Computed properties of Sn5GeSiC (Pm)

This crystal was modelled from Ge6SiC (Pm; itself made from Ge by substitution) by replacing 83.3% of the Ge by Sn in an ordered pattern.

Our DFT code relaxed the cell in PBEsol, with our DFT code's soft PAW datasets, plane waves to 420 eV, Gaussian smearing of 0.1 eV. That geometry also served for the hybrid HSE06 (our DFT code) and r2SCAN (VASP). A copy was also relaxed with the machine-learned potential PET-OMAD-S.

Computing times, on virtual CPUs of a shared Intel Xeon server
Method | k-points | One run
PBEsol (our DFT code) | 6×10×6 | 6.2 min on 6 CPUs
r2SCAN (VASP) | 6×10×6 | not given
HSE06 (our DFT code) | 6×10×6 | 4 min on 12 CPUs
PET-OMAD-S | n/a | 1 s on 1 CPU
One run is the wall time to compute the 8-atom cell from scratch, at fixed geometry with those k-points, plus any analysis of its bands, orbitals and charges, which differs between methods.

The formation energy's elemental references include diamond-cubic C. HSE06 tends to make a metal's bands too wide and its moments too large, so a GGA is often nearer to measurement. The density of states is a broadened average over interpolated bands, and can be 20% or more from the value at the Fermi level itself.

The crystal is monoclinic (Pm). Its primitive cell in fractional coordinates:
a, b, c = 7.374, 4.16, 7.192 Å; α, β, γ = 90°, 109.48°, 90°
C 0.1175 0.5 0.8491
Si 0.0246 0.5 0.5645
Sn 0.0339 0 0.9636
Sn 0.1188 0 0.3913
Sn 0.4405 0.5 0.9784
Sn 0.6311 0 0.8678
Sn 0.6439 0.5 0.3917
Ge 0.4896 0 0.4935

Property | Method and value
Formation energy (eV/atom) | PBEsol gives 0.388, PET-OMAD-S gives 0.358
Volume per atom (Å³) | PBEsol gives 26.00, PET-OMAD-S gives 25.83
Bulk modulus (GPa) | PET-OMAD-S gives 56
Density of states within 0.4 eV of E_F (states/eV per atom) | PBEsol gives 0.28, HSE06 gives 0.19, r2SCAN gives 0.24

It has no band gap in PBEsol. It has none in HSE06 either. The tight-binding model GFN1-xTB has no result, as it relaxes the crystal to another structure.

At 0 K, PET-OMAD-S finds no imaginary vibration in a supercell of 16 atoms. In PBEsol it is unstable against its elements.